Relaxed structures: V2O5

In V2O5, every V atom was replaced by Nb or Ta. Each began in the structure of V2O5, and the atoms and the lattice relaxed within its symmetry.

V2O5 (P-1), relaxed in PBEsol (GPAW):
{"group": "P-1", "cell": {"a": 4.276, "b": 6.544, "c": 6.687, "alpha": 75.17, "beta": 89.87, "gamma": 88.92}, "sites": [["O", "2i", 0.0235, 0.2339, 0.707], ["O", "2i", 0.0281, 0.3111, 0.1808], ["O", "2i", 0.4955, 0.0369, 0.2038], ["O", "2i", 0.4986, 0.6866, 0.5561], ["O", "2i", 0.4998, 0.6165, 0.1114], ["V", "2i", 0.395, 0.2296, 0.7054], ["V", "2i", 0.3979, 0.3091, 0.1825]]}

Ta2O5 (P-1), relaxed in PBEsol (GPAW):
{"group": "P-1", "cell": {"a": 3.848, "b": 3.876, "c": 6.778, "alpha": 89.77, "beta": 73.52, "gamma": 90.0}, "sites": [["O", "1e", 0.5, 0.5, 0], ["O", "2i", 0.1852, 0.501, 0.6297], ["O", "2i", 0.3501, 0.9941, 0.2993], ["Ta", "2i", 0.3536, 0.4809, 0.2928]]}

Ta2O5 (P-1), held on the lattice of V2O5, relaxed in PBEsol (GPAW):
{"group": "P-1", "cell": {"a": 4.27, "b": 6.525, "c": 6.707, "alpha": 75.09, "beta": 89.91, "gamma": 88.9}, "sites": [["O", "2i", 0.0268, 0.7157, 0.8211], ["O", "2i", 0.0272, 0.7156, 0.3211], ["O", "2i", 0.4606, 0.6267, 0.0934], ["O", "2i", 0.4608, 0.6268, 0.5933], ["O", "2i", 0.4997, 0.0001, 0.7502], ["Ta", "2i", 0.3871, 0.2865, 0.6785], ["Ta", "2i", 0.3875, 0.2864, 0.1785]]}
